Relaxed structures: KNbO3

A uniaxial stress strained KNbO3 along [100]. Positive strain is tensile. The atoms and the rest of the lattice relaxed, so that the only stress is the imposed one.

KNbO3 (Amm2), -2% uniaxial strain along [100], relaxed in PBE (VASP):
{"group": "Amm2", "cell": {"a": 3.904, "b": 5.844, "c": 5.889}, "sites": [["K", "2b", 0.5, 0, 0.4926], ["Nb", "2a", 0, 0, 0.0099], ["O", "2b", 0.5, 0, 0.9566], ["O", "4d", 0, 0.2413, 0.2164]]}

KNbO3 (Amm2), -1% uniaxial strain along [100], relaxed in PBE (VASP):
{"group": "Amm2", "cell": {"a": 3.944, "b": 5.814, "c": 5.853}, "sites": [["K", "2b", 0.5, 0, 0.4911], ["Nb", "2a", 0, 0, 0.0076], ["O", "2b", 0.5, 0, 0.9607], ["O", "4d", 0, 0.2429, 0.2163]]}

KNbO3 (Amm2), +1% uniaxial strain along [100], relaxed in PBE (VASP):
{"group": "Amm2", "cell": {"a": 4.024, "b": 5.767, "c": 5.798}, "sites": [["K", "2b", 0.5, 0, 0.4889], ["Nb", "2a", 0, 0, 0.0039], ["O", "2b", 0.5, 0, 0.967], ["O", "4d", 0, 0.2453, 0.2161]]}

KNbO3 (Amm2), +2% uniaxial strain along [100], relaxed in PBE (VASP):
{"group": "Amm2", "cell": {"a": 4.064, "b": 5.749, "c": 5.776}, "sites": [["K", "2b", 0.5, 0, 0.4881], ["Nb", "2a", 0, 0, 0.0024], ["O", "2b", 0.5, 0, 0.9694], ["O", "4d", 0, 0.2463, 0.2161]]}

KNbO3 (Amm2), +2% uniaxial strain along [100], other dimensions held, relaxed in PBE (VASP):
{"group": "Amm2", "cell": {"a": 4.064, "b": 5.788, "c": 5.822}, "sites": [["K", "2b", 0.5, 0, 0.4895], ["Nb", "2a", 0, 0, 0.0047], ["O", "2b", 0.5, 0, 0.9682], ["O", "4d", 0, 0.2447, 0.2148]]}
